BaMoPO6 (P312)

BaMoPO6 was modelled from BaMoSbO6 (P312) by replacing Sb by P.

Method
r2SCAN: meta-GGA DFT (VASP), gave the structure
HSE06: hybrid DFT (VASP), at the r2SCAN geometry
PBEsol: plane-wave DFT (Quantum ESPRESSO), relaxed for itself
PET-OMat-S: machine-learned potential, relaxed for itself

Computing times, on virtual CPUs of a shared Intel Xeon server
Method | k-points | One run
r2SCAN (VASP) | 7×7×6 | not given
r2SCAN (GPAW) | 7×7×6 | 8.5 min on 8 CPUs
PBEsol (Quantum ESPRESSO) | 7×7×6 | not given
LAK (VASP) | 7×7×6 | not given
HSE06 (VASP) | 6×6×6 | not given
PET-OMat-S | n/a | under 1 s on 1 CPU
PBEsol+DMFT (w2dynamics) | 10×10×8 | not given
One run is the wall time to compute the 9-atom cell from scratch, at fixed geometry with those k-points, plus any analysis of its bands, orbitals and charges, which differs between methods. HSE06 (VASP) takes its exact exchange from every second k-point along each axis. DMFT's k-points and times are for primitive cells, which can have fewer atoms, and one run covers its bands and all the iterations of its loop.

The formation energy's elemental references include orthorhombic P. The spins were started parallel, and another order may lie lower.

Structure
The crystal is trigonal, P312 (No. 149), with a = 5.009 Å, c = 5.664 Å. Its sites are O 6l (0.6220, 0.0360, 0.322); Mo 1d (1/3, 2/3, 1/2); P 1f (2/3, 1/3, 1/2); Ba 1a (0, 0, 0). Ba has 6 O at 2.70 Å; Mo has 6 O at 1.96 Å; P has 6 O at 1.72 Å.

Properties
Band gap (eV): r2SCAN gives 1.00, HSE06 gives 2.29, PBEsol gives 0.12
Formation energy (eV/atom): r2SCAN gives −2.464, PBEsol gives −2.319
Spin moment per atom (μB): r2SCAN gives 0.11, HSE06 gives 0.11, PBEsol gives 0.11
Volume per atom (Å³): r2SCAN gives 13.68, PBEsol gives 13.52, PET-OMat-S gives 14.16
Bulk modulus (GPa): PET-OMat-S gives 106
Harmonic-mean electron mass (m_e): r2SCAN gives 1.118

In r2SCAN the valence edge is mainly Mo d and O p; the conduction edge is mainly Mo d. Dynamical mean-field theory (PBEsol+DMFT in w2dynamics; U = 3.7 eV and J = 0.53 eV on Mo d; a static U of 8 eV on O p and 2 eV on P p) describes the paramagnet at 600 K. Such results depend on U and J, and a gap is typically 0.6 eV off. The paramagnet is an insulator, whose states are 74% Mo d just below the gap and 74% just above. It has a gap of about 0.5 eV and unscreened d moments of up to 0.9 μB.

Stability
At 0 K, PET-OMat-S finds no imaginary vibration in a supercell of 72 atoms.